Computed properties of Ca3LaInSnGe4 (Pm)

Ca3LaInSnGe4 was built from La2SnGe2 (P4/mbm) by replacing 50% of the Sn by Pb in an ordered pattern, then replacing Pb by In, then replacing 75% of the La by Ca in an ordered pattern.

We optimised the atoms and lattice with plane-wave r2SCAN in VASP, keeping the symmetry. For comparison we relaxed it with PBEsol (VASP) and the machine-learned potential SevenNet-l3i5.

Computing times, on virtual CPUs of a shared Intel Xeon server
Method | k-points | One run
r2SCAN (VASP) | 4×4×7 | not given
r2SCAN (GPAW) | 4×4×7 | 4.5 min on 8 CPUs
PBEsol (VASP) | 4×4×7 | not given
MS2 (VASP) | 4×4×7 | not given
SevenNet-l3i5 | n/a | under 1 s on 1 CPU
One run is the wall time to compute the 10-atom cell from scratch, at fixed geometry with those k-points, plus any analysis of its bands, orbitals and charges, which differs between methods.

The density of states is a broadened average over interpolated bands, and can be 20% or more from the value at the Fermi level itself.

The crystal is monoclinic, Pm (No. 6), with a = 7.426 Å, b = 4.490 Å, c = 7.461 Å, β = 91.0°. Its sites are Ge 1b (0.119, 1/2, 0.621), 1b (0.884, 1/2, 0.375), 1b (0.617, 1/2, 0.885), 1b (0.379, 1/2, 0.119); In 1b (0.001, 1/2, 0.002); Sn 1b (0.498, 1/2, 0.499); Ca 1a (0.322, 0, 0.826), 1a (0.674, 0, 0.178), 1a (0.184, 0, 0.322); La 1a (0.821, 0, 0.672).

Method | Formation energy (eV/atom) | Volume per atom (Å³) | Bulk modulus (GPa) | Density of states within 0.4 eV of E_F (states/eV per atom)
r2SCAN | −0.694 | 24.87 | n/a | 0.35
PBEsol | −0.667 | 24.07 | n/a | 0.38
SevenNet-l3i5 | −0.627 | 25.11 | 49 | n/a

It has no band gap in r2SCAN. MS-B86bl in the program VASP has no result, as it failed a test of convergence.

At 0 K, SevenNet-l3i5 finds no imaginary vibration in a supercell of 20 atoms. Its r2SCAN energy of mixing from La4InSnGe4 and Ca4InSnGe4 in the P4/m structure is −9 meV/atom.